Relaxed structures: YZnSn

In YZnSn, one Sn atom in 12 was replaced by As, Cd or Bi. All runs used one cell of 36 atoms, in which the atoms and the lattice relaxed.

As substituting for Sn in YZnSn (P63/mmc), 1 in 12, relaxed in r2SCAN:
{"group": "P31m", "cell": {"a": 7.675, "c": 16.16}, "sites": [["As", "1a", 0, 0, 0.3828], ["Sn", "1a", 0, 0, 0.1152], ["Sn", "2b", "1/3", "2/3", 0.1163], ["Sn", "2b", "1/3", "2/3", 0.3874], ["Sn", "3c", 0, 0.6654, 0.6131], ["Sn", "3c", 0, 0.6668, 0.8852], ["Y", "3c", 0, 0.3248, 0.4983], ["Y", "3c", 0, 0.3334, 0.2513], ["Y", "3c", 0, 0.3334, 0.7491], ["Y", "3c", 0, 0.3339, 0.0002], ["Zn", "1a", 0, 0, 0.6586], ["Zn", "1a", 0, 0, 0.8386], ["Zn", "2b", "1/3", "2/3", 0.6595], ["Zn", "2b", "1/3", "2/3", 0.8387], ["Zn", "3c", 0, 0.6679, 0.1617], ["Zn", "3c", 0, 0.6711, 0.3415]]}

As substituting for Sn in YZnSn (P63/mmc), 1 in 12, relaxed in PBEsol:
{"group": "P31m", "cell": {"a": 7.658, "c": 15.622}, "sites": [["As", "1a", 0, 0, 0.6184], ["Sn", "1a", 0, 0, 0.8855], ["Sn", "2b", "1/3", "2/3", 0.612], ["Sn", "2b", "1/3", "2/3", 0.8839], ["Sn", "3c", 0, 0.333, 0.1144], ["Sn", "3c", 0, 0.3354, 0.3872], ["Y", "3c", 0, 0.6658, 0.9995], ["Y", "3c", 0, 0.6664, 0.251], ["Y", "3c", 0, 0.6681, 0.7484], ["Y", "3c", 0, 0.6777, 0.5025], ["Zn", "1a", 0, 0, 0.1604], ["Zn", "1a", 0, 0, 0.3429], ["Zn", "2b", "1/3", "2/3", 0.1597], ["Zn", "2b", "1/3", "2/3", 0.3419], ["Zn", "3c", 0, 0.3296, 0.6567], ["Zn", "3c", 0, 0.3325, 0.8396]]}

As substituting for Sn in YZnSn (P63/mmc), 1 in 12, relaxed in HSE06:
{"group": "P31m", "cell": {"a": 7.714, "c": 16.048}, "sites": [["As", "1a", 0, 0, 0.3826], ["Sn", "1a", 0, 0, 0.115], ["Sn", "2b", "1/3", "2/3", 0.116], ["Sn", "2b", "1/3", "2/3", 0.3877], ["Sn", "3c", 0, 0.6657, 0.6131], ["Sn", "3c", 0, 0.6669, 0.8854], ["Y", "3c", 0, 0.3246, 0.4984], ["Y", "3c", 0, 0.3328, 0.2512], ["Y", "3c", 0, 0.3336, 0.7492], ["Y", "3c", 0, 0.3339, 0.0001], ["Zn", "1a", 0, 0, 0.6579], ["Zn", "1a", 0, 0, 0.8399], ["Zn", "2b", "1/3", "2/3", 0.658], ["Zn", "2b", "1/3", "2/3", 0.8401], ["Zn", "3c", 0, 0.6677, 0.1601], ["Zn", "3c", 0, 0.6708, 0.3428]]}

Cd substituting for Sn in YZnSn (P63/mmc), 1 in 12, relaxed in r2SCAN:
{"group": "P31m", "cell": {"a": 7.746, "c": 15.956}, "sites": [["Cd", "1a", 0, 0, 0.3827], ["Sn", "1a", 0, 0, 0.1161], ["Sn", "2b", "1/3", "2/3", 0.115], ["Sn", "2b", "1/3", "2/3", 0.3841], ["Sn", "3c", 0, 0.3333, 0.6117], ["Sn", "3c", 0, 0.3333, 0.8852], ["Y", "3c", 0, 0.664, 0.2527], ["Y", "3c", 0, 0.6647, 0.4965], ["Y", "3c", 0, 0.6673, 0.0009], ["Y", "3c", 0, 0.6683, 0.7488], ["Zn", "1a", 0, 0, 0.6554], ["Zn", "1a", 0, 0, 0.838], ["Zn", "2b", "1/3", "2/3", 0.6589], ["Zn", "2b", "1/3", "2/3", 0.8375], ["Zn", "3c", 0, 0.3283, 0.3453], ["Zn", "3c", 0, 0.3327, 0.1645]]}

Cd substituting for Sn in YZnSn (P63/mmc), 1 in 12, relaxed in PBEsol:
{"group": "P31m", "cell": {"a": 7.729, "c": 15.421}, "sites": [["Cd", "1a", 0, 0, 0.6184], ["Sn", "1a", 0, 0, 0.8834], ["Sn", "2b", "1/3", "2/3", 0.6155], ["Sn", "2b", "1/3", "2/3", 0.8855], ["Sn", "3c", 0, 0.333, 0.3888], ["Sn", "3c", 0, 0.3333, 0.1144], ["Y", "3c", 0, 0.6643, 0.7477], ["Y", "3c", 0, 0.6649, 0.503], ["Y", "3c", 0, 0.6673, 0.9992], ["Y", "3c", 0, 0.6678, 0.2512], ["Zn", "1a", 0, 0, 0.1604], ["Zn", "1a", 0, 0, 0.3461], ["Zn", "2b", "1/3", "2/3", 0.1606], ["Zn", "2b", "1/3", "2/3", 0.343], ["Zn", "3c", 0, 0.3286, 0.6529], ["Zn", "3c", 0, 0.3332, 0.837]]}

Cd substituting for Sn in YZnSn (P63/mmc), 1 in 12, relaxed in HSE06:
{"group": "P31m", "cell": {"a": 7.798, "c": 15.798}, "sites": [["Cd", "1a", 0, 0, 0.3813], ["Sn", "1a", 0, 0, 0.1162], ["Sn", "2b", "1/3", "2/3", 0.1146], ["Sn", "2b", "1/3", "2/3", 0.3841], ["Sn", "3c", 0, 0.3323, 0.6113], ["Sn", "3c", 0, 0.3333, 0.8853], ["Y", "3c", 0, 0.662, 0.4969], ["Y", "3c", 0, 0.6633, 0.2525], ["Y", "3c", 0, 0.6674, 0.001], ["Y", "3c", 0, 0.6682, 0.7489], ["Zn", "1a", 0, 0, 0.6543], ["Zn", "1a", 0, 0, 0.8399], ["Zn", "2b", "1/3", "2/3", 0.657], ["Zn", "2b", "1/3", "2/3", 0.8394], ["Zn", "3c", 0, 0.3287, 0.3471], ["Zn", "3c", 0, 0.3327, 0.163]]}

Bi substituting for Sn in YZnSn (P63/mmc), 1 in 12, relaxed in r2SCAN:
{"group": "P31m", "cell": {"a": 7.722, "c": 16.227}, "sites": [["Bi", "1a", 0, 0, 0.3877], ["Sn", "1a", 0, 0, 0.1143], ["Sn", "2b", "1/3", "2/3", 0.1138], ["Sn", "2b", "1/3", "2/3", 0.3864], ["Sn", "3c", 0, 0.3304, 0.6161], ["Sn", "3c", 0, 0.3333, 0.8856], ["Y", "3c", 0, 0.6575, 0.5036], ["Y", "3c", 0, 0.666, 0.7511], ["Y", "3c", 0, 0.6666, 0.9991], ["Y", "3c", 0, 0.6688, 0.2482], ["Zn", "1a", 0, 0, 0.6639], ["Zn", "1a", 0, 0, 0.8396], ["Zn", "2b", "1/3", "2/3", 0.6615], ["Zn", "2b", "1/3", "2/3", 0.8394], ["Zn", "3c", 0, 0.334, 0.159], ["Zn", "3c", 0, 0.343, 0.3349]]}

Bi substituting for Sn in YZnSn (P63/mmc), 1 in 12, relaxed in PBEsol:
{"group": "P31m", "cell": {"a": 7.702, "c": 15.702}, "sites": [["Bi", "1a", 0, 0, 0.6117], ["Sn", "1a", 0, 0, 0.8865], ["Sn", "2b", "1/3", "2/3", 0.6134], ["Sn", "2b", "1/3", "2/3", 0.8866], ["Sn", "3c", 0, 0.6667, 0.1139], ["Sn", "3c", 0, 0.6699, 0.384], ["Y", "3c", 0, 0.3311, 0.7518], ["Y", "3c", 0, 0.3335, 0.0008], ["Y", "3c", 0, 0.3342, 0.2487], ["Y", "3c", 0, 0.3422, 0.4967], ["Zn", "1a", 0, 0, 0.1585], ["Zn", "1a", 0, 0, 0.3366], ["Zn", "2b", "1/3", "2/3", 0.1591], ["Zn", "2b", "1/3", "2/3", 0.3399], ["Zn", "3c", 0, 0.6575, 0.664], ["Zn", "3c", 0, 0.6661, 0.8428]]}

Bi substituting for Sn in YZnSn (P63/mmc), 1 in 12, relaxed in r2SCAN+SOC:
{"group": "P31m", "cell": {"a": 7.722, "c": 16.215}, "sites": [["Bi", "1a", 0, 0, 0.612], ["Sn", "1a", 0, 0, 0.8856], ["Sn", "2b", "1/3", "2/3", 0.6136], ["Sn", "2b", "1/3", "2/3", 0.8861], ["Sn", "3c", 0, 0.3304, 0.384], ["Sn", "3c", 0, 0.3333, 0.1145], ["Y", "3c", 0, 0.6575, 0.4965], ["Y", "3c", 0, 0.666, 0.249], ["Y", "3c", 0, 0.6666, 0.0009], ["Y", "3c", 0, 0.6688, 0.7518], ["Zn", "1a", 0, 0, 0.1603], ["Zn", "1a", 0, 0, 0.3362], ["Zn", "2b", "1/3", "2/3", 0.1605], ["Zn", "2b", "1/3", "2/3", 0.3386], ["Zn", "3c", 0, 0.334, 0.8411], ["Zn", "3c", 0, 0.3432, 0.665]]}

Bi substituting for Sn in YZnSn (P63/mmc), 1 in 12, relaxed in HSE06:
{"group": "P31m", "cell": {"a": 7.761, "c": 16.111}, "sites": [["Bi", "1a", 0, 0, 0.3878], ["Sn", "1a", 0, 0, 0.1141], ["Sn", "2b", "1/3", "2/3", 0.1137], ["Sn", "2b", "1/3", "2/3", 0.3866], ["Sn", "3c", 0, 0.6667, 0.8858], ["Sn", "3c", 0, 0.6695, 0.6158], ["Y", "3c", 0, 0.3313, 0.2482], ["Y", "3c", 0, 0.3334, 0.9991], ["Y", "3c", 0, 0.3339, 0.7511], ["Y", "3c", 0, 0.3422, 0.5033], ["Zn", "1a", 0, 0, 0.6625], ["Zn", "1a", 0, 0, 0.8412], ["Zn", "2b", "1/3", "2/3", 0.6602], ["Zn", "2b", "1/3", "2/3", 0.8408], ["Zn", "3c", 0, 0.6575, 0.3365], ["Zn", "3c", 0, 0.6661, 0.1574]]}
